Monoclinic BaSrCa2Au4Ag4 from first principles

BaSrCa2Au4Ag4 was modelled from BaCaAu2Ag2 (P-3m1) by replacing 50% of the Ba by Sr in an ordered pattern.

Method
Structure relaxed by r2SCAN in a DFT program. Relaxed separately: PBEsol and the machine-learned potential PET-OMat-S.

Computing times, on virtual CPUs of a shared Intel Xeon server
Method | k-points | One run
r2SCAN | 10×10×10 | 4.2 min on 16 CPUs
PBEsol | 10×10×10 | 3.6 min on 8 CPUs
r2SCAN+D4 | 10×10×10 | 7.5 min on 6 CPUs
PET-OMat-S | n/a | under 1 s on 1 CPU
One run is the wall time to compute the 12-atom cell from scratch, at fixed geometry with those k-points, plus any analysis of its bands, orbitals and charges, which differs between methods.

The density of states is a broadened average over interpolated bands, and can be 20% or more from the value at the Fermi level itself.

Structure
The crystal is monoclinic (C2/m). Its primitive cell in POSCAR format:
BaSrCa2Au4Ag4
1.0
-4.756 0 0
0 8.2439 0.0092
2.378 -4.1305 -7.6669
Ca Ag Sr Ba Au
2 4 1 1 4
Direct
0.7514 0.7476 0.5028
0.2486 0.2524 0.4972
0.8492 0.1815 0.6984
0.3576 0.6922 0.7151
0.1508 0.8185 0.3016
0.6424 0.3078 0.2849
0 0 0
0.5 0.5 0
0.6413 0.9755 0.2826
0.1434 0.4759 0.2869
0.3587 0.0245 0.7174
0.8566 0.5241 0.7131

Stability
At 0 K, r2SCAN finds no imaginary vibration at the zone centre, though PET-OMat-S finds a vibration that is very soft or unstable.

Properties
Formation energy (eV/atom): r2SCAN gives −0.561, PBEsol gives −0.491, PET-OMat-S gives −0.542
Volume per atom (Å³): r2SCAN gives 25.04, PBEsol gives 24.10, PET-OMat-S gives 25.85
Bulk modulus (GPa): PET-OMat-S gives 45
Density of states within 0.4 eV of E_F (states/eV per atom): r2SCAN gives 0.33, PBEsol gives 0.35

It has no band gap in r2SCAN.